Relaxed structures: MgZnTe2

Biaxial strain was applied to MgZnTe2 in the (100) plane. Positive strain is tensile. Indices refer to the conventional cell of the ordered crystal (Pmc21). On the hexagonal axes of the simpler crystal in which Mg and Zn aren't told apart, (100) is of the type {11-20}. The atoms and the rest of the lattice relaxed, so that the only stress is the imposed one.

MgZnTe2 (Pmc21), relaxed in OFR2 (VASP):
{"group": "Pmc2_1", "cell": {"a": 4.385, "b": 7.656, "c": 7.234}, "sites": [["Mg", "2a", 0, 0.169, 0.998], ["Te", "2a", 0, 0.1764, 0.6144], ["Te", "2b", 0.5, 0.3444, 0.1349], ["Zn", "2b", 0.5, 0.3375, 0.499]]}

MgZnTe2 (Pmc21), relaxed in vdW-DF-C09 (SIESTA):
{"group": "Pmc2_1", "cell": {"a": 4.445, "b": 7.734, "c": 7.307}, "sites": [["Mg", "2a", 0, 0.1717, 0.9975], ["Te", "2a", 0, 0.1739, 0.614], ["Te", "2b", 0.5, 0.345, 0.1346], ["Zn", "2b", 0.5, 0.3351, 0.5001]]}

MgZnTe2 (Pmc21), -2.4% biaxial strain in the (100) plane, relaxed in r2SCAN (our DFT code):
{"group": "Pmc2_1", "cell": {"a": 4.529, "b": 7.541, "c": 7.119}, "sites": [["Mg", "2a", 0, 0.167, 0.0011], ["Te", "2a", 0, 0.184, 0.6134], ["Te", "2b", 0.5, 0.336, 0.1313], ["Zn", "2b", 0.5, 0.339, 0.5004]]}

MgZnTe2 (Pmc21), -2.4% biaxial strain in the (100) plane, relaxed in PBEsol (our DFT code):
{"group": "Pmc2_1", "cell": {"a": 4.502, "b": 7.506, "c": 7.072}, "sites": [["Mg", "2a", 0, 0.1658, 0.0015], ["Te", "2a", 0, 0.1861, 0.6123], ["Te", "2b", 0.5, 0.3364, 0.1319], ["Zn", "2b", 0.5, 0.3398, 0.5005]]}

MgZnTe2 (Pmc21), -2.4% biaxial strain in the (100) plane, relaxed in OFR2 (VASP):
{"group": "Pmc2_1", "cell": {"a": 4.493, "b": 7.473, "c": 7.06}, "sites": [["Mg", "2a", 0, 0.1665, 0.0007], ["Te", "2a", 0, 0.1848, 0.613], ["Te", "2b", 0.5, 0.3354, 0.1315], ["Zn", "2b", 0.5, 0.339, 0.501]]}

MgZnTe2 (Pmc21), -2.4% biaxial strain in the (100) plane, relaxed in vdW-DF-C09 (SIESTA):
{"group": "Pmc2_1", "cell": {"a": 4.56, "b": 7.549, "c": 7.132}, "sites": [["Mg", "2a", 0, 0.1655, 0.0008], ["Te", "2a", 0, 0.186, 0.6132], ["Te", "2b", 0.5, 0.333, 0.1307], ["Zn", "2b", 0.5, 0.3397, 0.5015]]}

MgZnTe2 (Pmc21), -1.2% biaxial strain in the (100) plane, relaxed in r2SCAN (our DFT code):
{"group": "Pmc2_1", "cell": {"a": 4.475, "b": 7.634, "c": 7.206}, "sites": [["Mg", "2a", 0, 0.1688, 0.9994], ["Te", "2a", 0, 0.1792, 0.6139], ["Te", "2b", 0.5, 0.3409, 0.1331], ["Zn", "2b", 0.5, 0.3377, 0.4998]]}

MgZnTe2 (Pmc21), -1.2% biaxial strain in the (100) plane, relaxed in PBEsol (our DFT code):
{"group": "Pmc2_1", "cell": {"a": 4.445, "b": 7.598, "c": 7.159}, "sites": [["Mg", "2a", 0, 0.1684, 0.9996], ["Te", "2a", 0, 0.1805, 0.6126], ["Te", "2b", 0.5, 0.342, 0.134], ["Zn", "2b", 0.5, 0.3381, 0.5001]]}

MgZnTe2 (Pmc21), -1.2% biaxial strain in the (100) plane, relaxed in OFR2 (VASP):
{"group": "Pmc2_1", "cell": {"a": 4.428, "b": 7.565, "c": 7.147}, "sites": [["Mg", "2a", 0, 0.168, 0.9996], ["Te", "2a", 0, 0.1798, 0.6141], ["Te", "2b", 0.5, 0.341, 0.1332], ["Zn", "2b", 0.5, 0.3375, 0.4994]]}

MgZnTe2 (Pmc21), -1.2% biaxial strain in the (100) plane, relaxed in vdW-DF-C09 (SIESTA):
{"group": "Pmc2_1", "cell": {"a": 4.497, "b": 7.642, "c": 7.22}, "sites": [["Mg", "2a", 0, 0.1705, 0.9991], ["Te", "2a", 0, 0.1779, 0.6137], ["Te", "2b", 0.5, 0.3407, 0.1327], ["Zn", "2b", 0.5, 0.3357, 0.5007]]}

MgZnTe2 (Pmc21), +1.2% biaxial strain in the (100) plane, relaxed in r2SCAN (our DFT code):
{"group": "Pmc2_1", "cell": {"a": 4.384, "b": 7.819, "c": 7.381}, "sites": [["Mg", "2a", 0, 0.1705, 0.9969], ["Te", "2a", 0, 0.1729, 0.6147], ["Te", "2b", 0.5, 0.3476, 0.1358], ["Zn", "2b", 0.5, 0.3371, 0.4988]]}

MgZnTe2 (Pmc21), +1.2% biaxial strain in the (100) plane, relaxed in PBEsol (our DFT code):
{"group": "Pmc2_1", "cell": {"a": 4.349, "b": 7.783, "c": 7.333}, "sites": [["Mg", "2a", 0, 0.1706, 0.9968], ["Te", "2a", 0, 0.1736, 0.6134], ["Te", "2b", 0.5, 0.3493, 0.1371], ["Zn", "2b", 0.5, 0.3372, 0.4989]]}

MgZnTe2 (Pmc21), +1.2% biaxial strain in the (100) plane, relaxed in OFR2 (VASP):
{"group": "Pmc2_1", "cell": {"a": 4.337, "b": 7.748, "c": 7.321}, "sites": [["Mg", "2a", 0, 0.1706, 0.9961], ["Te", "2a", 0, 0.1727, 0.6144], ["Te", "2b", 0.5, 0.3478, 0.1366], ["Zn", "2b", 0.5, 0.3374, 0.4992]]}

MgZnTe2 (Pmc21), +1.2% biaxial strain in the (100) plane, relaxed in vdW-DF-C09 (SIESTA):
{"group": "Pmc2_1", "cell": {"a": 4.395, "b": 7.828, "c": 7.395}, "sites": [["Mg", "2a", 0, 0.1727, 0.9961], ["Te", "2a", 0, 0.1703, 0.6147], ["Te", "2b", 0.5, 0.3486, 0.1361], ["Zn", "2b", 0.5, 0.3347, 0.4993]]}

MgZnTe2 (Pmc21), +2.4% biaxial strain in the (100) plane, relaxed in r2SCAN (our DFT code):
{"group": "Pmc2_1", "cell": {"a": 4.347, "b": 7.912, "c": 7.469}, "sites": [["Mg", "2a", 0, 0.1709, 0.996], ["Te", "2a", 0, 0.1709, 0.615], ["Te", "2b", 0.5, 0.3499, 0.1368], ["Zn", "2b", 0.5, 0.3372, 0.4984]]}

MgZnTe2 (Pmc21), +2.4% biaxial strain in the (100) plane, relaxed in PBEsol (our DFT code):
{"group": "Pmc2_1", "cell": {"a": 4.31, "b": 7.875, "c": 7.42}, "sites": [["Mg", "2a", 0, 0.1711, 0.9958], ["Te", "2a", 0, 0.1715, 0.6138], ["Te", "2b", 0.5, 0.3518, 0.1382], ["Zn", "2b", 0.5, 0.3374, 0.4984]]}

MgZnTe2 (Pmc21), +2.4% biaxial strain in the (100) plane, relaxed in OFR2 (VASP):
{"group": "Pmc2_1", "cell": {"a": 4.298, "b": 7.84, "c": 7.407}, "sites": [["Mg", "2a", 0, 0.1714, 0.9955], ["Te", "2a", 0, 0.1698, 0.615], ["Te", "2b", 0.5, 0.3511, 0.1374], ["Zn", "2b", 0.5, 0.336, 0.4984]]}

MgZnTe2 (Pmc21), +2.4% biaxial strain in the (100) plane, relaxed in vdW-DF-C09 (SIESTA):
{"group": "Pmc2_1", "cell": {"a": 4.351, "b": 7.92, "c": 7.483}, "sites": [["Mg", "2a", 0, 0.1729, 0.9946], ["Te", "2a", 0, 0.1682, 0.6149], ["Te", "2b", 0.5, 0.351, 0.1376], ["Zn", "2b", 0.5, 0.3355, 0.499]]}

MgZnTe2 (Pmc21), +2.4% biaxial strain in the (100) plane, other dimensions held, relaxed in r2SCAN (our DFT code):
{"group": "Pmc2_1", "cell": {"a": 4.427, "b": 7.912, "c": 7.469}, "sites": [["Mg", "2a", 0, 0.1708, 0.997], ["Te", "2a", 0, 0.1732, 0.6145], ["Te", "2b", 0.5, 0.3478, 0.1359], ["Zn", "2b", 0.5, 0.3374, 0.4989]]}

MgZnTe2 (Pmc21), +2.4% biaxial strain in the (100) plane, other dimensions held, relaxed in PBEsol (our DFT code):
{"group": "Pmc2_1", "cell": {"a": 4.394, "b": 7.875, "c": 7.42}, "sites": [["Mg", "2a", 0, 0.1709, 0.997], ["Te", "2a", 0, 0.1741, 0.6131], ["Te", "2b", 0.5, 0.3494, 0.1372], ["Zn", "2b", 0.5, 0.3376, 0.4989]]}

MgZnTe2 (Pmc21), +2.4% biaxial strain in the (100) plane, other dimensions held, relaxed in OFR2 (VASP):
{"group": "Pmc2_1", "cell": {"a": 4.385, "b": 7.84, "c": 7.407}, "sites": [["Mg", "2a", 0, 0.1707, 0.9966], ["Te", "2a", 0, 0.1731, 0.6143], ["Te", "2b", 0.5, 0.3481, 0.1363], ["Zn", "2b", 0.5, 0.337, 0.499]]}

MgZnTe2 (Pmc21), +2.4% biaxial strain in the (100) plane, other dimensions held, relaxed in vdW-DF-C09 (SIESTA):
{"group": "Pmc2_1", "cell": {"a": 4.445, "b": 7.92, "c": 7.483}, "sites": [["Mg", "2a", 0, 0.1723, 0.9964], ["Te", "2a", 0, 0.1715, 0.6144], ["Te", "2b", 0.5, 0.3481, 0.1361], ["Zn", "2b", 0.5, 0.3357, 0.4994]]}
